Relaxed structures: MnGe

In MnGe, every Ge atom was replaced by Si, Sn or Pb. Each began in the structure of MnGe, and the atoms and the lattice relaxed within its symmetry.

MnGe (P213), spin-polarized, relaxed in rev-vdW-DF2 (VASP):
{"group": "P2_13", "cell": {"a": 4.74}, "sites": [["Ge", "4a", 0.1572, 0.1572, 0.1572], ["Mn", "4a", 0.1368, 0.3632, 0.6368]]}

MnSi (P213), spin-polarized, relaxed in rev-vdW-DF2 (VASP):
{"group": "P2_13", "cell": {"a": 4.504}, "sites": [["Mn", "4a", 0.1367, 0.3633, 0.6367], ["Si", "4a", 0.1549, 0.1549, 0.1549]]}

MnSn (P213), spin-polarized, relaxed in PBEsol (Quantum ESPRESSO):
{"group": "P2_13", "cell": {"a": 5.083}, "sites": [["Mn", "4a", 0.1402, 0.3598, 0.6402], ["Sn", "4a", 0.1576, 0.1576, 0.1576]]}

MnSn (P213), spin-polarized, relaxed in rev-vdW-DF2 (VASP):
{"group": "P2_13", "cell": {"a": 5.125}, "sites": [["Mn", "4a", 0.1396, 0.3604, 0.6396], ["Sn", "4a", 0.1582, 0.1582, 0.1582]]}

MnPb (P213), spin-polarized, unstable to distortion according to a learned potential, relaxed in PBEsol (Quantum ESPRESSO):
{"group": "P2_13", "cell": {"a": 5.387}, "sites": [["Mn", "4a", 0.1429, 0.3571, 0.6429], ["Pb", "4a", 0.1597, 0.1597, 0.1597]]}

MnPb (P213), spin-polarized, unstable to distortion according to a learned potential, relaxed in rev-vdW-DF2 (VASP):
{"group": "P2_13", "cell": {"a": 5.432}, "sites": [["Mn", "4a", 0.1425, 0.3575, 0.6425], ["Pb", "4a", 0.1603, 0.1603, 0.1603]]}

MnSn (P213), held on the lattice of MnGe, spin-polarized, relaxed in PBEsol (Quantum ESPRESSO):
{"group": "P2_13", "cell": {"a": 4.683}, "sites": [["Mn", "4a", 0.1443, 0.3557, 0.6443], ["Sn", "4a", 0.1565, 0.1565, 0.1565]]}

MnSn (P213), held on the lattice of MnGe, spin-polarized, relaxed in rev-vdW-DF2 (VASP):
{"group": "P2_13", "cell": {"a": 4.74}, "sites": [["Mn", "4a", 0.1437, 0.3563, 0.6437], ["Sn", "4a", 0.157, 0.157, 0.157]]}
